Relaxed structures: Hf2NbB6

In Hf2NbB6, every Nb atom was replaced by V or Ta. Each began in the structure of Hf2NbB6, and the atoms and the lattice relaxed within its symmetry.

Hf2NbB6 (P6/mmm), relaxed in WC (Quantum ESPRESSO):
{"group": "P6/mmm", "cell": {"a": 5.394, "c": 3.406}, "sites": [["B", "6k", 0, 0.3321, 0.5], ["Hf", "2c", "1/3", "2/3", 0], ["Nb", "1a", 0, 0, 0]]}

Hf2NbB6 (P6/mmm), relaxed in r2SCAN-L (VASP):
{"group": "P6/mmm", "cell": {"a": 5.401, "c": 3.442}, "sites": [["B", "6k", 0, 0.3323, 0.5], ["Hf", "2c", "1/3", "2/3", 0], ["Nb", "1a", 0, 0, 0]]}

Hf2NbB6 (P6/mmm), relaxed in SCAN (GPAW):
{"group": "P6/mmm", "cell": {"a": 5.385, "c": 3.425}, "sites": [["B", "6k", 0, 0.3323, 0.5], ["Hf", "2c", "1/3", "2/3", 0], ["Nb", "1a", 0, 0, 0]]}

Hf2VB6 (P6/mmm), relaxed in PBEsol (GPAW):
{"group": "P6/mmm", "cell": {"a": 5.341, "c": 3.341}, "sites": [["B", "6k", 0, 0.3279, 0.5], ["Hf", "2c", "1/3", "2/3", 0], ["V", "1a", 0, 0, 0]]}

Hf2VB6 (P6/mmm), relaxed in WC (Quantum ESPRESSO):
{"group": "P6/mmm", "cell": {"a": 5.332, "c": 3.344}, "sites": [["B", "6k", 0, 0.3278, 0.5], ["Hf", "2c", "1/3", "2/3", 0], ["V", "1a", 0, 0, 0]]}

Hf2VB6 (P6/mmm), relaxed in r2SCAN-L (VASP):
{"group": "P6/mmm", "cell": {"a": 5.338, "c": 3.384}, "sites": [["B", "6k", 0, 0.3279, 0.5], ["Hf", "2c", "1/3", "2/3", 0], ["V", "1a", 0, 0, 0]]}

Hf2TaB6 (P6/mmm), relaxed in PBEsol (GPAW):
{"group": "P6/mmm", "cell": {"a": 5.396, "c": 3.394}, "sites": [["B", "6k", 0, 0.3314, 0.5], ["Hf", "2c", "1/3", "2/3", 0], ["Ta", "1a", 0, 0, 0]]}

Hf2TaB6 (P6/mmm), relaxed in WC (Quantum ESPRESSO):
{"group": "P6/mmm", "cell": {"a": 5.389, "c": 3.4}, "sites": [["B", "6k", 0, 0.3315, 0.5], ["Hf", "2c", "1/3", "2/3", 0], ["Ta", "1a", 0, 0, 0]]}

Hf2TaB6 (P6/mmm), relaxed in r2SCAN-L (VASP):
{"group": "P6/mmm", "cell": {"a": 5.395, "c": 3.434}, "sites": [["B", "6k", 0, 0.3317, 0.5], ["Hf", "2c", "1/3", "2/3", 0], ["Ta", "1a", 0, 0, 0]]}

Hf2TaB6 (P6/mmm), relaxed in SCAN (GPAW):
{"group": "P6/mmm", "cell": {"a": 5.375, "c": 3.414}, "sites": [["B", "6k", 0, 0.3315, 0.5], ["Hf", "2c", "1/3", "2/3", 0], ["Ta", "1a", 0, 0, 0]]}

Hf2TaB6 (P6/mmm), relaxed in HSE06 (VASP):
{"group": "P6/mmm", "cell": {"a": 5.389, "c": 3.4}, "sites": [["B", "6k", 0, 0.3317, 0.5], ["Hf", "2c", "1/3", "2/3", 0], ["Ta", "1a", 0, 0, 0]]}
